Relaxed structures: Mg2SnS3O

Shear strain was applied to Mg2SnS3O between [001] and [010]. The strain is the decrease of the right angle between them, in hundredths of a radian. Indices refer to the conventional cell of the ordered crystal (Cm). Only the atoms relaxed in the strained cells.

Mg2SnS3O (Cm), relaxed in HSE06:
{"group": "Cm", "cell": {"a": 14.465, "b": 3.645, "c": 5.809, "beta": 102.03}, "sites": [["Mg", "2a", 0.164, 0.5, 0.5567], ["Mg", "2a", 0.3962, 0, 0.4767], ["O", "2a", 0.4352, 0, 0.1763], ["S", "2a", 0.0433, 0.5, 0.784], ["S", "2a", 0.1415, 0, 0.2904], ["S", "2a", 0.3364, 0.5, 0.685], ["Sn", "2a", 0.4834, 0.5, 0.0308]]}

Mg2SnS3O (Cm), +1.8% shear strain between [001] and [010], relaxed in HSE06:
7
Lattice="1.5139 -1.8085 7.0681 1.5467 1.8365 7.068 -5.8093 -0.0523 0.0186" pbc="T T T"
Sn -5.58 -0.044 0.253
S -1.328 -0.016 2.319
Mg -1.547 -0.044 4.759
S 0.142 0.02 6.46
O -3.055 -0.026 7.997
Mg -1.192 0.002 8.547
S -1.495 -0.017 12.148

Mg2SnS3O (Cm), +1.8% shear strain between [001] and [010], relaxed in PBEsol:
7
Lattice="1.5371 -1.8077 7.0435 1.5699 1.8356 7.0435 -5.8121 -0.0523 0.0001" pbc="T T T"
Sn -5.578 -0.043 0.221
S -1.307 -0.017 2.319
Mg -1.533 -0.046 4.749
S 0.156 0.024 6.44
O -3.019 -0.028 7.947
Mg -1.164 0.002 8.546
S -1.482 -0.018 12.038

Mg2SnS3O (Cm), +1.8% shear strain between [001] and [010], relaxed in r2SCAN:
7
Lattice="1.487 -1.8122 7.0777 1.5197 1.8403 7.0775 -5.8016 -0.0524 0.0391" pbc="T T T"
Sn -5.57 -0.044 0.265
S -1.314 -0.016 2.341
Mg -1.576 -0.044 4.769
S 0.101 0.021 6.479
O -3.067 -0.027 8.02
Mg -1.207 0.002 8.588
S -1.553 -0.017 12.16

Mg2SnS3O (Cm), +1.8% shear strain between [001] and [010], relaxed in r2SCAN+D3(BJ):
7
Lattice="1.4571 -1.8014 7.0148 1.4895 1.8293 7.0145 -5.7595 -0.0521 0.0546" pbc="T T T"
Sn -5.525 -0.043 0.263
S -1.264 -0.016 2.341
Mg -1.595 -0.046 4.737
S 0.065 0.024 6.437
O -3.049 -0.029 7.95
Mg -1.209 0.003 8.566
S -1.62 -0.018 12.011

Mg2SnS3O (Cm), +3.6% shear strain between [001] and [010], relaxed in HSE06:
7
Lattice="1.4976 -1.7945 7.0682 1.5631 1.8505 7.068 -5.8093 -0.1047 0.0186" pbc="T T T"
Sn -5.58 -0.088 0.252
S -1.327 -0.033 2.32
Mg -1.547 -0.088 4.759
S 0.14 0.04 6.461
O -3.054 -0.052 7.996
Mg -1.191 0.004 8.549
S -1.496 -0.034 12.146

Mg2SnS3O (Cm), +3.6% shear strain between [001] and [010], relaxed in PBEsol:
7
Lattice="1.5207 -1.7937 7.0435 1.5863 1.8496 7.0435 -5.8121 -0.1046 0.0001" pbc="T T T"
Sn -5.578 -0.083 0.22
S -1.306 -0.03 2.32
Mg -1.532 -0.098 4.751
S 0.154 0.05 6.44
O -3.017 -0.055 7.945
Mg -1.164 0.008 8.548
S -1.483 -0.042 12.036

Mg2SnS3O (Cm), +3.6% shear strain between [001] and [010], relaxed in r2SCAN:
7
Lattice="1.4707 -1.7982 7.0778 1.5361 1.8543 7.0774 -5.8016 -0.1049 0.0391" pbc="T T T"
Sn -5.57 -0.089 0.264
S -1.313 -0.033 2.342
Mg -1.576 -0.088 4.77
S 0.099 0.041 6.48
O -3.065 -0.054 8.018
Mg -1.207 0.005 8.59
S -1.554 -0.034 12.158

Mg2SnS3O (Cm), +3.6% shear strain between [001] and [010], relaxed in r2SCAN+D3(BJ):
7
Lattice="1.4408 -1.7875 7.015 1.5058 1.8432 7.0143 -5.7595 -0.1043 0.0546" pbc="T T T"
Sn -5.525 -0.086 0.262
S -1.263 -0.032 2.342
Mg -1.595 -0.091 4.738
S 0.063 0.047 6.437
O -3.048 -0.057 7.948
Mg -1.209 0.006 8.568
S -1.621 -0.036 12.01

Mg2SnS3O (Cm), +5.4% shear strain between [001] and [010], relaxed in HSE06:
7
Lattice="1.4812 -1.7805 7.0682 1.5795 1.8645 7.0679 -5.8093 -0.157 0.0186" pbc="T T T"
Sn -5.579 -0.133 0.25
S -1.325 -0.05 2.321
Mg -1.548 -0.131 4.761
S 0.137 0.06 6.461
O -3.051 -0.078 7.993
Mg -1.191 0.006 8.552
S -1.499 -0.05 12.143

Mg2SnS3O (Cm), +5.4% shear strain between [001] and [010], relaxed in PBEsol:
7
Lattice="1.5044 -1.7797 7.0435 1.6027 1.8636 7.0435 -5.8121 -0.1569 0.0001" pbc="T T T"
Sn -5.578 -0.125 0.219
S -1.303 -0.046 2.322
Mg -1.532 -0.147 4.753
S 0.15 0.074 6.44
O -3.015 -0.082 7.942
Mg -1.163 0.012 8.551
S -1.485 -0.062 12.033

Mg2SnS3O (Cm), +5.4% shear strain between [001] and [010], relaxed in r2SCAN:
7
Lattice="1.4543 -1.7842 7.0779 1.5525 1.8683 7.0772 -5.8016 -0.1573 0.0391" pbc="T T T"
Sn -5.57 -0.134 0.262
S -1.311 -0.05 2.344
Mg -1.576 -0.132 4.771
S 0.096 0.062 6.481
O -3.063 -0.081 8.016
Mg -1.206 0.007 8.594
S -1.556 -0.05 12.155

Mg2SnS3O (Cm), +5.4% shear strain between [001] and [010], relaxed in r2SCAN+D3(BJ):
7
Lattice="1.4246 -1.7735 7.0151 1.522 1.8571 7.0142 -5.7595 -0.1564 0.0546" pbc="T T T"
Sn -5.525 -0.13 0.261
S -1.261 -0.049 2.344
Mg -1.595 -0.136 4.74
S 0.059 0.07 6.438
O -3.045 -0.086 7.945
Mg -1.209 0.008 8.571
S -1.623 -0.053 12.007
